Orthorhombic Hf2InB2 from first principles

Hf2InB2 was modelled from Ti2InB2 (Cmmm) by replacing Ti by Hf.

The geometry is from r2SCAN (our DFT code, 500 eV cutoff) under symmetry constraints. Values from the hybrid HSE06 (our DFT code) follow a separate relaxation.

Computing times, on virtual CPUs of a shared Intel Xeon server
Method | k-points | One run
r2SCAN (our DFT code) | 11×11×11 | 2.7 min on 1 CPU
r2SCAN-L (VASP) | 11×11×11 | not given
r2SCAN+SOC (our DFT code) | 11×11×11 | 2.4 min on 2 CPUs
HSE06 (our DFT code) | 9×9×9 | 79 s on 6 CPUs
One run is the wall time to compute the 5-atom cell from scratch, at fixed geometry with those k-points, plus any analysis of its bands, orbitals and charges, which differs between methods.

The plasma energy is the unscreened one, from the bands' slopes on the Fermi surface, which was sampled on a fine grid of its own, and not on the k-mesh. It is not the plasmon's energy, which is shifted by transitions between bands. Among metals that have been measured, Drude fits to optical data mostly come within 10% of such values for simple and noble metals. They are up to about 40% lower for transition metals and their compounds, and lower still for strongly correlated ones. The mean over directions is a root mean square. Spin-orbit coupling can matter with Hf: in tests on metals with 5d elements, it lowered the plasma energy by 5% typically and 17% at most. The product ρλ of resistivity and mean free path follows from the Fermi surface alone, which was sampled on a fine grid of its own, and not on the k-mesh. It assumes one mean free path λ for all electrons, and gives neither ρ nor λ by itself. The smaller it is, the less resistivity a thin film's or wire's surfaces add. As a guide to real films it is rough: among metals that have been measured, fits to resistivity against thickness match it for some, and are larger for most, at times tenfold. The mean over directions is a harmonic one. Spin-orbit coupling can matter with Hf: in tests on W and Pt, it raised ρλ by 10 to 25%. HSE06 tends to make a metal's bands too wide and its moments too large, so a GGA is often nearer to measurement.

Property | r2SCAN | HSE06
Formation energy (eV/atom) | −0.669 | −0.665
Volume per atom (Å³) | 14.85 | 14.87
Drude plasma energy (mean over directions), in eV | 4.43 | n/a
Resistivity times mean free path, ρλ (mean over directions), in 10⁻¹⁶ Ω m² | 16.3 | n/a

It has no band gap in r2SCAN, and the states at the Fermi level are mainly Hf d. It has none in HSE06 either.

At 0 K, PBEsol in our DFT code finds an imaginary vibration in a supercell of 320 atoms, which may only come from too few k-points, though HSE06 finds no imaginary vibration at the zone centre.

data_Hf2InB2
_symmetry_space_group_name_H-M 'Cmmm'
_symmetry_Int_Tables_number 65
_cell_length_a 3.113
_cell_length_b 14.228
_cell_length_c 3.352
_cell_angle_alpha 90
_cell_angle_beta 90
_cell_angle_gamma 90
loop_
_atom_site_label
_atom_site_fract_x
_atom_site_fract_y
_atom_site_fract_z
B1 0 0.2753 0.5
Hf1 0 0.1539 0
In1 0 0.5 0.5